Relaxed structures: BaSn

Films of BaSn were cut with (001) or (100) faces. Each has the bulk's composition, and bare surfaces. The in-plane lattice was held at the bulk's, and all atoms relaxed.

The (100) surface of BaSn (Cmcm), 10.7 Å film, relaxed in PBE (GPAW):
16
Lattice="12.7496 0 0 0 4.7253 0 0 0 21.0306" pbc="T T F"
Ba 8.319 1.181 6.432
Ba 4.431 3.544 6.432
Sn 11.889 1.181 6.869
Sn 0.86 3.544 6.869
Sn 5.439 1.181 8.872
Sn 7.31 3.544 8.872
Ba 1.765 1.181 9.448
Ba 10.984 3.544 9.448
Ba 8.14 1.181 11.583
Ba 4.609 3.544 11.583
Sn 11.814 1.181 12.158
Sn 0.936 3.544 12.158
Sn 5.515 1.181 14.161
Sn 7.235 3.544 14.161
Ba 1.944 1.181 14.599
Ba 10.805 3.544 14.599
